Relaxed structures: Fe3Sn

Films of Fe3Sn with (111) faces were cut to different thicknesses. Each has the bulk's composition, and bare surfaces. The in-plane lattice was held at the bulk's, and all atoms relaxed.

Fe3Sn (Pm-3m), spin-polarized, relaxed in PBEsol (Quantum ESPRESSO):
{"group": "Pm-3m", "cell": {"a": 3.757}, "sites": [["Fe", "3c", 0, 0.5, 0.5], ["Sn", "1a", 0, 0, 0]]}

Fe3Sn (Pm-3m), spin-polarized, relaxed in r2SCAN (VASP):
{"group": "Pm-3m", "cell": {"a": 3.825}, "sites": [["Fe", "3c", 0, 0.5, 0.5], ["Sn", "1a", 0, 0, 0]]}

The (111) surface of Fe3Sn (Pm-3m), 4.3 Å film, spin-polarized, relaxed in PBEsol (Quantum ESPRESSO):
8
Lattice="5.3133 0 0 -2.6567 4.6015 0 0 0 15.1601" pbc="T T F"
Sn 2.657 1.534 6.069
Fe 0 1.533 6.681
Fe -1.329 3.835 6.681
Fe 1.329 3.835 6.681
Fe 1.327 0.766 8.479
Fe 3.986 0.766 8.479
Fe 2.657 3.069 8.479
Sn 0 3.068 9.091

The (111) surface of Fe3Sn (Pm-3m), 4.3 Å film, spin-polarized, relaxed in r2SCAN (VASP):
8
Lattice="5.409 0 0 -2.7045 4.6844 0 0 0 15.1601" pbc="T T F"
Sn 2.705 1.561 5.993
Fe 0 1.568 6.668
Fe -1.346 3.9 6.668
Fe 1.346 3.9 6.668
Fe 1.358 0.784 8.492
Fe 4.051 0.784 8.492
Fe 2.705 3.116 8.492
Sn 0 3.123 9.168

The (111) surface of Fe3Sn (Pm-3m), 6.5 Å film, spin-polarized, relaxed in PBEsol (Quantum ESPRESSO):
12
Lattice="5.3133 0 0 -2.6567 4.6015 0 0 0 17.3203" pbc="T T F"
Sn 2.657 1.534 6.176
Fe 0 1.387 6.632
Fe -1.455 3.908 6.632
Fe 1.455 3.908 6.632
Fe 1.328 0.767 8.66
Fe 3.985 0.767 8.66
Sn 0 3.068 8.66
Fe 2.657 3.068 8.66
Fe 2.657 0.147 10.689
Fe 1.455 2.227 10.689
Fe 3.858 2.227 10.689
Sn 0 0 11.144

The (111) surface of Fe3Sn (Pm-3m), 6.5 Å film, spin-polarized, relaxed in r2SCAN (VASP):
12
Lattice="5.409 0 0 -2.7045 4.6844 0 0 0 17.3203" pbc="T T F"
Sn 2.705 1.561 6.116
Fe 0 1.429 6.583
Fe -1.467 3.97 6.583
Fe 1.467 3.97 6.583
Fe 1.352 0.781 8.66
Fe 4.057 0.781 8.66
Sn 0 3.123 8.66
Fe 2.705 3.123 8.66
Fe 2.705 0.132 10.737
Fe 1.467 2.276 10.737
Fe 3.942 2.276 10.737
Sn 0 0 11.204

The (111) surface of Fe3Sn (Pm-3m), 8.6 Å film, spin-polarized, relaxed in PBEsol (Quantum ESPRESSO):
16
Lattice="5.3133 0 0 -2.6567 4.6015 0 0 0 19.4804" pbc="T T F"
Sn 2.657 1.534 6.14
Fe 0 1.388 6.633
Fe -1.455 3.908 6.633
Fe 1.455 3.908 6.633
Fe 1.375 0.794 8.645
Fe 3.939 0.794 8.645
Fe 2.657 3.014 8.645
Sn 0 3.068 8.679
Sn 0 0 10.801
Fe 2.657 0.054 10.835
Fe 1.375 2.274 10.835
Fe 3.939 2.274 10.835
Fe 0 1.68 12.847
Fe -1.202 3.762 12.847
Fe 1.202 3.762 12.847
Sn 2.657 1.534 13.34

The (111) surface of Fe3Sn (Pm-3m), 8.6 Å film, spin-polarized, relaxed in r2SCAN (VASP):
16
Lattice="5.409 0 0 -2.7045 4.6844 0 0 0 19.4804" pbc="T T F"
Sn 2.705 1.561 6.063
Fe 0 1.441 6.573
Fe -1.456 3.964 6.573
Fe 1.456 3.964 6.573
Fe 1.391 0.803 8.619
Fe 4.019 0.803 8.619
Fe 2.705 3.079 8.619
Sn 0 3.123 8.673
Sn 0 0 10.808
Fe 2.705 0.044 10.862
Fe 1.391 2.32 10.862
Fe 4.019 2.32 10.862
Fe 0 1.681 12.907
Fe -1.248 3.844 12.907
Fe 1.248 3.844 12.907
Sn 2.705 1.561 13.418
